Hexagonal Ru4Co5Ni from first principles

Ru4Co5Ni was built from Rh4Co5Ni (P-6m2; itself made from Co by substitution) by replacing Rh by Ru.

Method
We optimised the atoms and lattice with plane-wave PBEsol in VASP, keeping the symmetry. We then ran r2SCAN (GPAW) and MS-B86bl (VASP) on the result. For comparison we relaxed it with the machine-learned potential MACE-MPA-0.

Computing times, on virtual CPUs of a shared Intel Xeon server
Method | k-points | One run
PBEsol (VASP) | 14×14×2 | not given
r2SCAN (GPAW) | 14×14×2 | 9.9 min on 8 CPUs
MS-B86bl (VASP) | 14×14×2 | not given
MACE-MPA-0 | n/a | under 1 s on 1 CPU
One run is the wall time to compute the 10-atom cell from scratch, at fixed geometry with those k-points, plus any analysis of its bands, orbitals and charges, which differs between methods.

MS-B86bl is a meta-GGA “made simple”, meant for molecules on metals. The density of states is a broadened average over interpolated bands, and can be 20% or more from the value at the Fermi level itself. The spins were started parallel, and another order may lie lower.

Properties
Property | Method and value
Formation energy (eV/atom) | PBEsol gives 0.117, MACE-MPA-0 gives 0.124
Spin moment per atom (μB) | PBEsol gives 0.76, r2SCAN gives 0.96, MS-B86bl gives 0.88
Volume per atom (Å³) | PBEsol gives 11.75, MACE-MPA-0 gives 12.31
Bulk modulus (GPa) | MACE-MPA-0 gives 218
Density of states at E_F (states/eV per atom) | PBEsol gives 1.11, r2SCAN gives 0.89, MS-B86bl gives 0.89

It has no band gap in PBEsol, and the states at the Fermi level are mainly Co d and Ru d.

Stability
At 0 K, MACE-MPA-0 finds no imaginary vibration at the zone centre. In PBEsol it is unstable against its elements.

Structure
The crystal is hexagonal (P-6m2). Its primitive cell in extended XYZ format, in Å:
10
Lattice="1.302 0 2.2552 1.302 0 -2.2552 0 20.0114 0" pbc="T T T"
Co 1.302 18.092 -0.752
Co 1.302 1.92 -0.752
Co 1.302 8.108 0.752
Co 1.302 10.006 -0.752
Co 1.302 11.903 0.752
Ni 1.302 0 0.752
Ru 1.302 3.946 0.752
Ru 1.302 6.065 -0.752
Ru 1.302 13.946 -0.752
Ru 1.302 16.065 0.752